Relaxed structures: TaSiC2

In TaSiC2, every Ta atom was replaced by Ti or Nb. Each began in the structure of TaSiC2, and the atoms and the lattice relaxed within its symmetry.

TaSiC2 (P63mc), relaxed in r2SCAN (VASP):
{"group": "P6_3mc", "cell": {"a": 3.23, "c": 21.738}, "sites": [["C", "2a", 0, 0, 0.105], ["C", "2b", "1/3", "2/3", 0.3316], ["C", "2b", "1/3", "2/3", 0.7186], ["C", "2b", "1/3", "2/3", 0.9678], ["Si", "2b", "1/3", "2/3", 0.2453], ["Si", "2b", "1/3", "2/3", 0.6296], ["Ta", "2a", 0, 0, 0.0054], ["Ta", "2b", "1/3", "2/3", 0.8727]]}

TiSiC2 (P63mc), relaxed in r2SCAN (VASP):
{"group": "P6_3mc", "cell": {"a": 3.2, "c": 21.129}, "sites": [["C", "2a", 0, 0, 0.1022], ["C", "2b", "1/3", "2/3", 0.3356], ["C", "2b", "1/3", "2/3", 0.7194], ["C", "2b", "1/3", "2/3", 0.9685], ["Si", "2b", "1/3", "2/3", 0.2476], ["Si", "2b", "1/3", "2/3", 0.6285], ["Ti", "2a", 0, 0, 0.003], ["Ti", "2b", "1/3", "2/3", 0.8711]]}

TiSiC2 (P63mc), relaxed in PBE (GPAW):
{"group": "P6_3mc", "cell": {"a": 3.214, "c": 21.224}, "sites": [["C", "2a", 0, 0, 0.1019], ["C", "2b", "1/3", "2/3", 0.3359], ["C", "2b", "1/3", "2/3", 0.7194], ["C", "2b", "1/3", "2/3", 0.9686], ["Si", "2b", "1/3", "2/3", 0.2476], ["Si", "2b", "1/3", "2/3", 0.6282], ["Ti", "2a", 0, 0, 0.0028], ["Ti", "2b", "1/3", "2/3", 0.8715]]}

NbSiC2 (P63mc), unstable to distortion according to a learned potential, relaxed in r2SCAN (VASP):
{"group": "P6_3mc", "cell": {"a": 3.226, "c": 21.801}, "sites": [["C", "2a", 0, 0, 0.1057], ["C", "2b", "1/3", "2/3", 0.3313], ["C", "2b", "1/3", "2/3", 0.7188], ["C", "2b", "1/3", "2/3", 0.9671], ["Nb", "2a", 0, 0, 0.0059], ["Nb", "2b", "1/3", "2/3", 0.8721], ["Si", "2b", "1/3", "2/3", 0.2454], ["Si", "2b", "1/3", "2/3", 0.6299]]}

NbSiC2 (P63mc), unstable to distortion according to a learned potential, relaxed in PBE (GPAW):
{"group": "P6_3mc", "cell": {"a": 3.234, "c": 21.894}, "sites": [["C", "2a", 0, 0, 0.1051], ["C", "2b", "1/3", "2/3", 0.3317], ["C", "2b", "1/3", "2/3", 0.7188], ["C", "2b", "1/3", "2/3", 0.9671], ["Nb", "2a", 0, 0, 0.0059], ["Nb", "2b", "1/3", "2/3", 0.8724], ["Si", "2b", "1/3", "2/3", 0.2454], ["Si", "2b", "1/3", "2/3", 0.6296]]}

TiSiC2 (P63mc), held on the lattice of TaSiC2, relaxed in r2SCAN (VASP):
{"group": "P6_3mc", "cell": {"a": 3.23, "c": 21.736}, "sites": [["C", "2a", 0, 0, 0.1022], ["C", "2b", "1/3", "2/3", 0.3351], ["C", "2b", "1/3", "2/3", 0.7193], ["C", "2b", "1/3", "2/3", 0.9683], ["Si", "2b", "1/3", "2/3", 0.2477], ["Si", "2b", "1/3", "2/3", 0.629], ["Ti", "2a", 0, 0, 0.0032], ["Ti", "2b", "1/3", "2/3", 0.8713]]}

TiSiC2 (P63mc), held on the lattice of TaSiC2, relaxed in PBE (GPAW):
{"group": "P6_3mc", "cell": {"a": 3.243, "c": 21.876}, "sites": [["C", "2a", 0, 0, 0.1019], ["C", "2b", "1/3", "2/3", 0.3353], ["C", "2b", "1/3", "2/3", 0.7193], ["C", "2b", "1/3", "2/3", 0.9683], ["Si", "2b", "1/3", "2/3", 0.2477], ["Si", "2b", "1/3", "2/3", 0.6288], ["Ti", "2a", 0, 0, 0.0031], ["Ti", "2b", "1/3", "2/3", 0.8716]]}
